Relaxed structures: LaTaO4

In LaTaO4, one Ta atom in 4 was replaced by Sc or Cd. All runs used one cell of 24 atoms, in which the atoms and the lattice relaxed.

Sc substituting for Ta in LaTaO4 (P21/c), 1 in 4, spin-polarized, relaxed in r2SCAN:
24
Lattice="0.0339 -5.6153 0.0291 -7.6083 0.0471 -0.0817 1.4795 0.0313 -7.7674" pbc="T T T"
O -1.071 -1.748 -7.304
La 0.058 -4.06 -7.008
O -4.998 -5.514 -6.814
O -5.546 -2.886 -6.542
Ta -3.905 -4.015 -6.405
O -2.277 -5.056 -6.016
O -3.215 -2.235 -5.545
Ta -1.517 -1.293 -5.475
O 0.077 -0.059 -5.225
O -0.372 -2.715 -4.924
La -5.565 -1.275 -4.721
O -4.23 -4.588 -4.386
O -1.91 -0.84 -3.459
La -0.41 -4.349 -3.151
O -5.824 -2.866 -2.944
O -6.188 0.026 -2.708
Sc -4.571 -4.314 -2.309
O -2.659 -3.268 -2.191
Ta -2.253 -1.368 -1.608
O -3.933 -0.549 -1.492
O -0.727 -2.762 -1.281
O -0.988 -0.058 -1.067
La -6.251 -1.477 -0.902
O -4.898 -3.557 -0.395

Sc substituting for Ta in LaTaO4 (P21/c), 1 in 4, spin-polarized, relaxed in PBEsol:
24
Lattice="0.0045 -5.5421 0.0292 -7.5879 0.0066 -0.108 1.4482 0.039 -7.6998" pbc="T T T"
O -1.097 -1.789 -7.269
La 0.09 -4.013 -6.947
O -5.082 -5.431 -6.762
O -5.555 -2.805 -6.514
Ta -3.917 -3.962 -6.322
O -2.281 -5.013 -6.061
O -3.241 -2.199 -5.507
Ta -1.527 -1.271 -5.392
O 0.065 -0.062 -5.171
O -0.385 -2.714 -4.893
La -5.547 -1.244 -4.698
O -4.333 -4.493 -4.372
O -1.915 -0.844 -3.452
La -0.486 -4.294 -3.094
O -5.875 -2.851 -2.938
O -6.193 -0.011 -2.709
Sc -4.56 -4.291 -2.316
O -2.723 -3.262 -2.262
Ta -2.262 -1.444 -1.561
O -3.948 -0.595 -1.51
O -0.657 -2.736 -1.251
O -0.996 -0.084 -1.072
La -6.265 -1.485 -0.878
O -4.934 -3.522 -0.421

Sc substituting for Ta in LaTaO4 (P21/c), 1 in 4, spin-polarized, relaxed in HSE06:
24
Lattice="0.0412 -5.6028 0.0209 -7.6175 0.0566 -0.0958 1.4668 0.0179 -7.7644" pbc="T T T"
O -1.087 -1.754 -7.297
La 0.048 -4.045 -6.996
O -4.966 -5.526 -6.837
O -5.544 -2.913 -6.541
Ta -3.896 -4.022 -6.443
O -2.269 -5.048 -6.037
O -3.212 -2.263 -5.529
Ta -1.537 -1.286 -5.472
O 0.067 -0.061 -5.225
O -0.374 -2.699 -4.925
La -5.615 -1.304 -4.741
O -4.218 -4.649 -4.401
O -1.908 -0.818 -3.455
La -0.395 -4.335 -3.152
O -5.844 -2.852 -2.949
O -6.197 0.038 -2.731
Sc -4.597 -4.294 -2.32
O -2.66 -3.235 -2.222
Ta -2.263 -1.342 -1.605
O -3.944 -0.534 -1.498
O -0.767 -2.753 -1.29
O -1.004 -0.038 -1.063
La -6.272 -1.473 -0.944
O -4.901 -3.528 -0.421

Cd substituting for Ta in LaTaO4 (P21/c), 1 in 4, spin-polarized, relaxed in r2SCAN:
24
Lattice="0.0624 -5.6151 -0.0006 -7.6548 0.0881 -0.1288 1.4406 -0.0188 -7.8167" pbc="T T T"
O -1.096 -1.744 -7.345
La -0.018 -4.062 -7.117
O -5.04 -5.524 -6.958
O -5.617 -2.904 -6.636
Ta -3.964 -4.005 -6.492
O -2.327 -5.083 -6.127
O -3.279 -2.251 -5.582
Ta -1.571 -1.299 -5.517
O 0.004 -0.054 -5.281
O -0.427 -2.731 -4.995
La -5.647 -1.235 -4.894
O -4.139 -4.771 -4.527
O -1.909 -0.885 -3.474
La -0.462 -4.331 -3.208
O -5.967 -2.834 -3.068
O -6.298 0.022 -2.857
Cd -4.51 -4.313 -2.406
O -2.573 -3.307 -2.031
Ta -2.246 -1.36 -1.612
O -3.978 -0.646 -1.524
O -0.663 -2.708 -1.312
O -1.015 -0.016 -1.082
La -6.259 -1.446 -0.924
O -4.885 -3.449 -0.384

Cd substituting for Ta in LaTaO4 (P21/c), 1 in 4, spin-polarized, relaxed in PBEsol:
24
Lattice="0.0832 -5.5788 -0.007 -7.6328 0.116 -0.0435 1.5216 -0.032 -7.7044" pbc="T T T"
O -1.004 -1.769 -7.265
La 0.093 -4.014 -7.012
O -5.01 0.055 -6.728
O -5.48 -2.86 -6.495
Ta -3.842 -4.028 -6.216
O -2.128 -5.038 -6.131
O -3.161 -2.226 -5.474
Ta -1.472 -1.249 -5.449
O 0.108 -0.032 -5.179
O -0.294 -2.68 -4.915
La -5.569 -1.205 -4.69
O -4.22 -4.646 -4.399
O -1.868 -0.85 -3.446
La -0.375 -4.3 -3.152
O -5.959 -2.741 -2.884
O -6.276 0.044 -2.667
Cd -4.48 -4.249 -2.33
O -2.579 -3.334 -1.959
Ta -2.21 -1.347 -1.593
O -3.966 -0.672 -1.529
O -0.668 -2.694 -1.335
O -0.999 -0.003 -1.045
La -6.213 -1.451 -0.799
O -4.93 -3.488 -0.353
